Relaxed structures: TiMoNi2Al4

One point defect at a time was put into TiMoNi2Al4: Ni-on-Al antisite (next to 6 Al, 4 Mo and 2 Ni); Al vacancy (next to 4 Al, 2 Mo, 6 Ni and 2 Ti); Mo vacancy. The perfect cell has 32 atoms. Its lattice was held, and the atoms relaxed.

A neutral Ni-on-Al antisite (next to 6 Al, 4 Mo and 2 Ni) in TiMoNi2Al4 (Pmm2), 32-atom cell, spin-polarized, relaxed in r2SCAN:
{"group": "Fmm2", "cell": {"a": 8.689, "b": 11.216, "c": 18.121}, "sites": [["Al", "4a", 0, 0, 0.8508], ["Al", "8b", 0.25, 0.25, 0.0222], ["Al", "8b", 0.25, 0.25, 0.2508], ["Al", "8c", 0, 0.1203, 0.479], ["Al", "8c", 0, 0.1266, 0.9843], ["Al", "8c", 0, 0.2382, 0.3477], ["Al", "8d", 0.2439, 0, 0.2551], ["Al", "8d", 0.2493, 0, 0.021], ["Mo", "16e", 0.2447, 0.1286, 0.8898], ["Ni", "4a", 0, 0, 0.3572], ["Ni", "8c", 0, 0.121, 0.2363], ["Ni", "8c", 0, 0.125, 0.7411], ["Ni", "16e", 0.2474, 0.1237, 0.1394], ["Ti", "4a", 0, 0, 0.1237], ["Ti", "4a", 0, 0, 0.6242], ["Ti", "8c", 0, 0.2465, 0.6261]]}

A neutral Ni-on-Al antisite (next to 6 Al, 4 Mo and 2 Ni) in TiMoNi2Al4 (Pmm2), 32-atom cell, spin-polarized, relaxed in PBEsol:
{"group": "Fmm2", "cell": {"a": 8.688, "b": 11.152, "c": 18.094}, "sites": [["Al", "4a", 0, 0, 0.8502], ["Al", "8b", 0.25, 0.25, 0.0226], ["Al", "8b", 0.25, 0.25, 0.2511], ["Al", "8c", 0, 0.1207, 0.4791], ["Al", "8c", 0, 0.1265, 0.9841], ["Al", "8c", 0, 0.2385, 0.3474], ["Al", "8d", 0.2424, 0, 0.256], ["Al", "8d", 0.2493, 0, 0.0212], ["Mo", "16e", 0.2451, 0.1288, 0.8906], ["Ni", "4a", 0, 0, 0.3567], ["Ni", "8c", 0, 0.1213, 0.2355], ["Ni", "8c", 0, 0.125, 0.7395], ["Ni", "16e", 0.2493, 0.1234, 0.1396], ["Ti", "4a", 0, 0, 0.1232], ["Ti", "4a", 0, 0, 0.6244], ["Ti", "8c", 0, 0.248, 0.6261]]}

A neutral Al vacancy (next to 4 Al, 2 Mo, 6 Ni and 2 Ti) in TiMoNi2Al4 (Pmm2), 32-atom cell, relaxed in r2SCAN:
{"group": "Fmm2", "cell": {"a": 8.689, "b": 11.216, "c": 18.121}, "sites": [["Al", "4a", 0, 0, 0.2756], ["Al", "4a", 0, 0, 0.5019], ["Al", "4a", 0, 0, 0.7701], ["Al", "8b", 0.25, 0.25, 0.1004], ["Al", "8c", 0, 0.2377, 0.0022], ["Al", "8c", 0, 0.25, 0.2711], ["Al", "8d", 0.2422, 0, 0.0955], ["Al", "16e", 0.2499, 0.1245, 0.7339], ["Mo", "8c", 0, 0.1221, 0.6386], ["Mo", "8c", 0, 0.1233, 0.1443], ["Ni", "8c", 0, 0.1243, 0.8856], ["Ni", "8c", 0, 0.1264, 0.3894], ["Ni", "16e", 0.2352, 0.1291, 0.4883], ["Ti", "8b", 0.25, 0.25, 0.3757], ["Ti", "8d", 0.2441, 0, 0.878]]}

A neutral Al vacancy (next to 4 Al, 2 Mo, 6 Ni and 2 Ti) in TiMoNi2Al4 (Pmm2), 32-atom cell, relaxed in PBEsol:
{"group": "Fmm2", "cell": {"a": 8.688, "b": 11.152, "c": 18.094}, "sites": [["Al", "4a", 0, 0, 0.2762], ["Al", "4a", 0, 0, 0.5021], ["Al", "4a", 0, 0, 0.77], ["Al", "8b", 0.25, 0.25, 0.1003], ["Al", "8c", 0, 0.2348, 0.0026], ["Al", "8c", 0, 0.2497, 0.7716], ["Al", "8d", 0.2401, 0, 0.0946], ["Al", "16e", 0.2498, 0.1244, 0.7339], ["Mo", "8c", 0, 0.1221, 0.6388], ["Mo", "8c", 0, 0.124, 0.1453], ["Ni", "8c", 0, 0.1232, 0.8858], ["Ni", "8c", 0, 0.1271, 0.3897], ["Ni", "16e", 0.2341, 0.1296, 0.4877], ["Ti", "8b", 0.25, 0.25, 0.3753], ["Ti", "8d", 0.2443, 0, 0.8777]]}

A neutral Mo vacancy in TiMoNi2Al4 (Pmm2), 32-atom cell, spin-polarized, relaxed in r2SCAN:
{"group": "Fmm2", "cell": {"a": 8.689, "b": 11.216, "c": 18.121}, "sites": [["Al", "8b", 0.25, 0.25, 0.1061], ["Al", "8c", 0, 0.1241, 0.8762], ["Al", "8c", 0, 0.1255, 0.3774], ["Al", "8c", 0, 0.1256, 0.147], ["Al", "8c", 0, 0.13, 0.6459], ["Al", "8d", 0.2477, 0, 0.1103], ["Al", "16e", 0.2403, 0.1216, 0.4762], ["Mo", "4a", 0, 0, 0.0138], ["Mo", "8c", 0, 0.2452, 0.0128], ["Ni", "4a", 0, 0, 0.2648], ["Ni", "4a", 0, 0, 0.7624], ["Ni", "8b", 0.25, 0.25, 0.3668], ["Ni", "8c", 0, 0.25, 0.2643], ["Ni", "8d", 0.2459, 0, 0.8636], ["Ti", "16e", 0.2494, 0.1266, 0.2492]]}

A neutral Mo vacancy in TiMoNi2Al4 (Pmm2), 32-atom cell, spin-polarized, relaxed in PBEsol:
{"group": "Fmm2", "cell": {"a": 8.688, "b": 11.152, "c": 18.094}, "sites": [["Al", "8b", 0.25, 0.25, 0.1062], ["Al", "8c", 0, 0.124, 0.8768], ["Al", "8c", 0, 0.1257, 0.3777], ["Al", "8c", 0, 0.1257, 0.1474], ["Al", "8c", 0, 0.1294, 0.6461], ["Al", "8d", 0.2476, 0, 0.1102], ["Al", "16e", 0.2406, 0.1216, 0.4759], ["Mo", "4a", 0, 0, 0.0148], ["Mo", "8c", 0, 0.2452, 0.014], ["Ni", "4a", 0, 0, 0.2647], ["Ni", "4a", 0, 0, 0.7625], ["Ni", "8b", 0.25, 0.25, 0.3653], ["Ni", "8c", 0, 0.2496, 0.7645], ["Ni", "8d", 0.2471, 0, 0.8624], ["Ti", "16e", 0.2494, 0.1264, 0.2493]]}
